Relaxed structures: Ti2Pd2Ag

Films of Ti2Pd2Ag with (100) faces were cut to different thicknesses. Each has the bulk's composition, and bare surfaces. Indices refer to the conventional cell of the ordered crystal (P4/mbm). The in-plane lattice was held at the bulk's, and all atoms relaxed.

Ti2Pd2Ag (P4/mbm), relaxed in PBEsol:
{"group": "P4/mbm", "cell": {"a": 7.424, "c": 2.888}, "sites": [["Ag", "2b", 0, 0, 0.5], ["Pd", "4h", 0.1313, 0.3687, 0.5], ["Ti", "4g", 0.1666, 0.6666, 0]]}

Ti2Pd2Ag (P4/mbm), relaxed in r2SCAN+D3(BJ)-ATM:
{"group": "P4/mbm", "cell": {"a": 7.39, "c": 2.961}, "sites": [["Ag", "2b", 0, 0, 0.5], ["Pd", "4h", 0.1321, 0.3679, 0.5], ["Ti", "4g", 0.1665, 0.6665, 0]]}

The (100) surface of Ti2Pd2Ag (P4/mbm), 3.7 Å film, relaxed in r2SCAN:
5
Lattice="7.411 0 0 0 2.9726 0 0 0 15.4743" pbc="T T F"
Pd 3.201 1.486 6.138
Ti 5.047 0 7.397
Ag 0 1.486 7.737
Ti 2.364 0 8.078
Pd 4.21 1.486 9.336

The (100) surface of Ti2Pd2Ag (P4/mbm), 3.7 Å film, relaxed in PBEsol:
5
Lattice="7.4236 0 0 0 2.8878 0 0 0 15.4743" pbc="T T F"
Pd 3.146 1.444 6.146
Ti 5.04 0 7.354
Ag 0 1.444 7.737
Ti 2.384 0 8.121
Pd 4.277 1.444 9.329

The (100) surface of Ti2Pd2Ag (P4/mbm), 3.7 Å film, relaxed in r2SCAN+D3(BJ)-ATM:
5
Lattice="7.3898 0 0 0 2.9612 0 0 0 15.4743" pbc="T T F"
Pd 3.144 1.481 6.153
Ti 5.03 0 7.362
Ag 0 1.481 7.737
Ti 2.36 0 8.113
Pd 4.246 1.481 9.322

The (100) surface of Ti2Pd2Ag (P4/mbm), 7.4 Å film, relaxed in r2SCAN:
10
Lattice="7.411 0 0 0 2.9726 0 0 0 19.1861" pbc="T T F"
Ti 5.003 0 6.714
Pd 2.738 1.486 6.739
Ag 7.376 1.486 7.743
Pd 4.665 1.486 8.756
Ti 2.451 0 8.895
Ti 6.157 0 10.291
Pd 0.959 1.486 10.43
Ag 3.671 1.486 11.443
Pd 6.444 1.486 12.447
Ti 1.297 0 12.472

The (100) surface of Ti2Pd2Ag (P4/mbm), 7.4 Å film, relaxed in PBEsol:
10
Lattice="7.4236 0 0 0 2.8878 0 0 0 19.1861" pbc="T T F"
Ti 5.062 0 6.693
Pd 2.752 1.444 6.707
Ag 7.372 1.444 7.783
Ti 2.429 0 8.849
Pd 4.656 1.444 8.761
Ti 6.141 0 10.337
Pd 0.944 1.444 10.426
Ag 3.66 1.444 11.403
Ti 1.35 0 12.493
Pd 6.464 1.444 12.479

The (100) surface of Ti2Pd2Ag (P4/mbm), 7.4 Å film, relaxed in r2SCAN+D3(BJ)-ATM:
10
Lattice="7.3898 0 0 0 2.9612 0 0 0 19.1861" pbc="T T F"
Ti 4.999 0 6.712
Pd 2.724 1.481 6.742
Ag 7.355 1.481 7.753
Pd 4.65 1.481 8.758
Ti 2.441 0 8.894
Ti 6.136 0 10.292
Pd 0.955 1.481 10.429
Ag 3.66 1.481 11.433
Pd 6.419 1.481 12.444
Ti 1.304 0 12.474

The (100) surface of Ti2Pd2Ag (P4/mbm), 11.1 Å film, relaxed in r2SCAN:
15
Lattice="7.411 0 0 0 2.9726 0 0 0 22.898" pbc="T T F"
Pd 2.742 1.486 6.716
Ti 5.012 0 6.752
Ag 7.376 1.486 7.782
Pd 4.617 1.486 8.775
Ti 2.378 0 8.872
Ti 6.233 0 10.175
Pd 1.012 1.486 10.494
Ag 3.705 1.486 11.449
Pd 6.399 1.486 12.404
Ti 1.178 0 12.723
Ti 5.033 0 14.026
Pd 2.794 1.486 14.123
Ag 0.035 1.486 15.116
Ti 2.399 0 16.146
Pd 4.669 1.486 16.182

The (100) surface of Ti2Pd2Ag (P4/mbm), 11.1 Å film, relaxed in PBEsol:
15
Lattice="7.4236 0 0 0 2.8878 0 0 0 22.898" pbc="T T F"
Ti 5.061 0 6.713
Pd 2.759 1.444 6.683
Ag 7.38 1.444 7.807
Ti 2.375 0 8.831
Pd 4.605 1.444 8.766
Ti 6.223 0 10.187
Pd 1.01 1.444 10.49
Ag 3.712 1.444 11.449
Pd 6.413 1.444 12.408
Ti 1.201 0 12.711
Ti 5.048 0 14.067
Pd 2.818 1.444 14.132
Ag 0.043 1.444 15.091
Ti 2.363 0 16.185
Pd 4.665 1.444 16.215

The (100) surface of Ti2Pd2Ag (P4/mbm), 11.1 Å film, relaxed in r2SCAN+D3(BJ)-ATM:
15
Lattice="7.3898 0 0 0 2.9612 0 0 0 22.898" pbc="T T F"
Pd 2.727 1.481 6.725
Ti 5.006 0 6.751
Ag 7.356 1.481 7.794
Pd 4.604 1.481 8.78
Ti 2.374 0 8.879
Ti 6.21 0 10.18
Pd 1.01 1.481 10.496
Ag 3.695 1.481 11.449
Pd 6.38 1.481 12.402
Ti 1.18 0 12.718
Ti 5.016 0 14.019
Pd 2.786 1.481 14.118
Ag 0.034 1.481 15.105
Ti 2.384 0 16.147
Pd 4.663 1.481 16.173

The (100) surface of Ti2Pd2Ag (P4/mbm), 14.8 Å film, relaxed in r2SCAN:
20
Lattice="7.411 0 0 0 2.9726 0 0 0 26.6099" pbc="T T F"
Pd 2.753 1.486 6.692
Ti 5.018 0 6.767
Ag 7.371 1.486 7.778
Ti 2.365 0 8.835
Pd 4.604 1.486 8.794
Ti 6.245 0 10.18
Pd 1.029 1.486 10.478
Ag 3.699 1.486 11.494
Pd 6.442 1.486 12.394
Ti 1.236 0 12.718
Ti 4.941 0 13.892
Pd 2.737 1.486 14.216
Ag 7.404 1.486 15.116
Pd 4.734 1.486 16.132
Ti 2.539 0 16.43
Ti 6.07 0 17.775
Pd 0.899 1.486 17.815
Ag 3.665 1.486 18.832
Ti 1.313 0 19.843
Pd 6.458 1.486 19.918

The (100) surface of Ti2Pd2Ag (P4/mbm), 14.8 Å film, relaxed in PBEsol:
20
Lattice="7.4236 0 0 0 2.8878 0 0 0 26.6099" pbc="T T F"
Ti 5.064 0 6.737
Pd 2.766 1.444 6.658
Ag 7.371 1.444 7.808
Ti 2.359 0 8.791
Pd 4.587 1.444 8.79
Ti 6.24 0 10.18
Pd 1.032 1.444 10.478
Ag 3.707 1.444 11.492
Pd 6.461 1.444 12.393
Ti 1.242 0 12.715
Ti 4.954 0 13.895
Pd 2.749 1.444 14.217
Ag 7.419 1.444 15.118
Pd 4.744 1.444 16.132
Ti 2.528 0 16.43
Ti 6.07 0 17.818
Pd 0.875 1.444 17.82
Ag 3.659 1.444 18.802
Ti 1.353 0 19.873
Pd 6.478 1.444 19.952

The (100) surface of Ti2Pd2Ag (P4/mbm), 14.8 Å film, relaxed in r2SCAN+D3(BJ)-ATM:
20
Lattice="7.3898 0 0 0 2.9612 0 0 0 26.6099" pbc="T T F"
Pd 2.735 1.481 6.705
Ti 5.01 0 6.773
Ag 7.349 1.481 7.796
Ti 2.359 0 8.847
Pd 4.59 1.481 8.805
Ti 6.223 0 10.188
Pd 1.027 1.481 10.487
Ag 3.691 1.481 11.497
Pd 6.425 1.481 12.399
Ti 1.235 0 12.721
Ti 4.93 0 13.889
Pd 2.73 1.481 14.211
Ag 7.386 1.481 15.113
Pd 4.722 1.481 16.123
Ti 2.528 0 16.421
Ti 6.054 0 17.763
Pd 0.895 1.481 17.805
Ag 3.654 1.481 18.814
Ti 1.316 0 19.837
Pd 6.43 1.481 19.905
